Crystal record: Zr6Fe7Al16 (Fm-3m)

The starting structure is that of Zr6Co7Al16 (Fm-3m), with Co replaced by Fe.

Method
VASP relaxed the atoms and the lattice in PBE, with PBE PAW potentials (Al, Fe_pv, Zr_sv), a 520 eV cutoff, Gaussian smearing of 0.1 eV and 4×4×4 k-points along the computed cell's own vectors. The spins are collinear and spin–orbit coupling is left out, so no moment has an orbital part. An atom's moment is the part within a sphere round it, so the atoms' moments needn't add up to the cell's. In a test, such moments on V to Ni lay typically 0.2 to 0.4 μB from measured ordered moments. In a test, a search of spin orders like the one below ended with antiparallel spins for three in four known antiferromagnets, and with parallel ones for seven in eight ferromagnets.

Computing times, on virtual CPUs of a shared server
Method | k-points | Work | Runs | Total CPU time
PBE (VASP) | 4×4×4 | 1 cell of 29 atoms, relaxed | 6 | 7.5 h
A total includes any relaxation, mostly from another method's geometry, and further runs for band edges, spin states, other properties or references, whose cells and meshes can differ.

The PBE formation energy is against the pure elements, each relaxed by the same method, and has no fitted corrections. In a test on known compounds, such values lay typically 0.05 eV per atom from measured enthalpies, and over 0.18 in one case of ten. It doesn't show whether the crystal is stable against other compounds.

Structure
The crystal is cubic (Fm-3m). Its 29-atom cell in fractional coordinates:
a, b, c = 8.565, 8.565, 8.565 Å; α, β, γ = 60°, 60°, 60°
Al 0.8816 0.8816 0.3553
Al 0.8816 0.3553 0.8816
Al 0.3553 0.8816 0.8816
Al 0.8816 0.8816 0.8816
Al 0.1184 0.1184 0.6447
Al 0.1184 0.6447 0.1184
Al 0.6447 0.1184 0.1184
Al 0.1184 0.1184 0.1184
Al 0.6647 0.6647 0.006
Al 0.6647 0.006 0.6647
Al 0.006 0.6647 0.6647
Al 0.6647 0.6647 0.6647
Al 0.3353 0.3353 0.994
Al 0.3353 0.994 0.3353
Al 0.994 0.3353 0.3353
Al 0.3353 0.3353 0.3353
Fe 0 0 0
Fe 0 0 0.5
Fe 0.5 0 0.5
Fe 0 0.5 0.5
Fe 0.5 0.5 0
Fe 0 0.5 0
Fe 0.5 0 0
Zr 0.7042 0.7042 0.2958
Zr 0.2958 0.7042 0.2958
Zr 0.7042 0.2958 0.2958
Zr 0.2958 0.2958 0.7042
Zr 0.7042 0.2958 0.7042
Zr 0.2958 0.7042 0.7042

Spin moments in μB, in the same order of atoms:
PBE: 0.00 0.00 0.00 0.00 0.00 0.00 0.00 0.00 0.00 0.00 0.00 0.00 0.00 0.00 0.00 0.00 −0.30 −1.39 1.06 1.06 −1.39 1.06 1.06 0.00 0.06 0.06 0.00 0.06 0.06

Results
Net spin moment of the 29-atom cell: PBE gives 1.52 μB
Formation energy: PBE gives −0.454 eV/atom
Volume: PBE gives 15.32 Å³ per atom

In PBE the state given has antiparallel spins that don't cancel, and no gap or one of under 0.1 eV. Its spins started with sizes of 3 μB on Fe. The crystal was first relaxed from a start with parallel spins, and two other patterns of signs were then tried at that geometry. The lower lay 14 meV per atom of Fe below the first state, so it was relaxed in its turn and is the one given. The first had antiparallel spins that don't cancel, with a net moment of 3.80 μB for this cell. An order that wasn't tried may lie lower. The relaxation kept the symmetry of the atoms and their starting spins. Any distortions of under 0.02 Å were then averaged out.